Relaxed structures: RuIrGaAl

Films of RuIrGaAl with (110) faces were cut to different thicknesses. Each has the bulk's composition, and bare surfaces. The in-plane lattice was held at the bulk's, and all atoms relaxed.

The (110) surface of RuIrGaAl (P4mm), 4.2 Å film, relaxed in PBEsol (GPAW):
8
Lattice="5.9993 0 0 0 4.2301 0 0 0 15.1128" pbc="T T F"
Ga 0.087 2.115 6.213
Al 2.875 2.115 6.347
Ir 1.503 0 6.564
Ru 4.534 0 6.841
Ru 4.534 2.115 8.271
Ir 1.503 2.115 8.549
Al 2.875 0 8.765
Ga 0.087 0 8.9

The (110) surface of RuIrGaAl (P4mm), 6.3 Å film, relaxed in PBEsol (GPAW):
12
Lattice="5.9993 0 0 0 4.2301 0 0 0 17.2257" pbc="T T F"
Ga 5.998 2.115 6.341
Ru 4.51 0 6.543
Al 2.992 2.115 6.498
Ir 1.495 0 6.614
Al 3.038 0 8.613
Ga 5.945 0 8.613
Ir 1.508 2.115 8.613
Ru 4.514 2.115 8.613
Ir 1.495 0 10.612
Ru 4.51 0 10.683
Al 2.992 2.115 10.728
Ga 5.998 2.115 10.885

The (110) surface of RuIrGaAl (P4mm), 8.5 Å film, relaxed in PBEsol (GPAW):
16
Lattice="5.9993 0 0 0 4.2301 0 0 0 19.3385" pbc="T T F"
Ga 0.001 2.115 6.338
Ru 4.5 0 6.522
Al 2.976 2.115 6.486
Ir 1.498 0 6.617
Al 3.048 0 8.617
Ga 5.941 0 8.602
Ru 4.515 2.115 8.61
Ir 1.518 2.115 8.668
Ir 1.518 0 10.671
Ru 4.515 0 10.728
Al 3.048 2.115 10.722
Ga 5.941 2.115 10.736
Ir 1.498 2.115 12.722
Ru 4.5 2.115 12.816
Al 2.976 0 12.852
Ga 0.001 0 13.001
